Relaxed structures: In4TeSe2S

One point defect at a time was put into In4TeSe2S: In vacancy (site 1 of 4); Se-on-In antisite (site 3 of 4); Te vacancy. The perfect cell has 32 atoms. Its lattice was held, and the atoms relaxed.

A neutral In vacancy (site 1 of 4) in In4TeSe2S (P3m1), 32-atom cell, spin-polarized, relaxed in PBE+D3(BJ) (VASP):
{"group": "P3m1", "cell": {"a": 8.144, "c": 16.64}, "sites": [["In", "1a", 0, 0, 0.8657], ["In", "1b", "1/3", "2/3", 0.4164], ["In", "1b", "1/3", "2/3", 0.5848], ["In", "3d", 0.0153, 0.5077, 0.9339], ["In", "3d", 0.3344, 0.1672, 0.585], ["In", "3d", 0.3366, 0.1683, 0.4171], ["In", "3d", 0.508, 0.0159, 0.1044], ["S", "1b", "1/3", "2/3", 0.1536], ["S", "3d", 0.317, 0.1585, 0.1472], ["Se", "1b", "1/3", "2/3", 0.845], ["Se", "1c", "2/3", "1/3", 0.6623], ["Se", "3d", 0.1664, 0.3327, 0.6619], ["Se", "3d", 0.3585, 0.1793, 0.846], ["Te", "1c", "2/3", "1/3", 0.3234], ["Te", "3d", 0.1658, 0.3315, 0.3258]]}

A neutral Se-on-In antisite (site 3 of 4) in In4TeSe2S (P3m1), 32-atom cell, relaxed in PBE+D3(BJ) (VASP):
32
Lattice="8.1441 0 0 -4.0721 7.053 0 0 0 16.6402" pbc="T T T"
In 0.083 2.317 1.394
In 4.114 2.326 1.377
In 2.107 5.822 1.395
In -2.038 5.881 1.371
S -1.968 3.526 2.405
S 0.036 6.995 2.408
S 2.105 3.486 2.504
S -4.051 7.041 2.518
Te 4.844 1.922 5.02
Te 0.097 4.654 5.438
Te 2.008 0.981 5.882
Te 4.206 4.804 5.868
In -1.734 3.252 7.095
In 2.047 3.502 7.104
In 0.419 6.941 7.099
Se 7.562 0.316 7.223
In 8.065 0.037 9.788
In -1.992 3.503 9.862
In 1.955 3.567 9.853
In 0.029 7.019 9.86
Se 1.995 1.148 10.995
Se 4.073 4.737 10.993
Se 6.098 1.174 11.17
Se -0.025 4.711 11.208
Se 2.078 3.5 13.945
Se -4.054 7.04 13.942
Se -2.001 3.51 13.989
Se 0.03 7.027 13.989
In 0.049 2.325 15.225
In 4.102 2.331 15.227
In 2.08 5.844 15.226
In -2.034 5.874 15.219

A neutral Te vacancy in In4TeSe2S (P3m1), 32-atom cell, relaxed in PBE+D3(BJ) (VASP):
{"group": "P3m1", "cell": {"a": 8.144, "c": 16.64}, "sites": [["In", "1a", 0, 0, 0.4203], ["In", "1a", 0, 0, 0.5869], ["In", "1c", "2/3", "1/3", 0.09], ["In", "1c", "2/3", "1/3", 0.9208], ["In", "3d", 0.0097, 0.5049, 0.5863], ["In", "3d", 0.05, 0.525, 0.4162], ["In", "3d", 0.1665, 0.333, 0.0865], ["In", "3d", 0.1665, 0.333, 0.918], ["S", "1a", 0, 0, 0.1515], ["S", "3d", 0.0035, 0.5017, 0.1531], ["Se", "1a", 0, 0, 0.8417], ["Se", "1b", "1/3", "2/3", 0.6708], ["Se", "3d", 0.3357, 0.1678, 0.6606], ["Se", "3d", 0.501, 0.0019, 0.8432], ["Te", "3d", 0.3384, 0.1692, 0.3321]]}
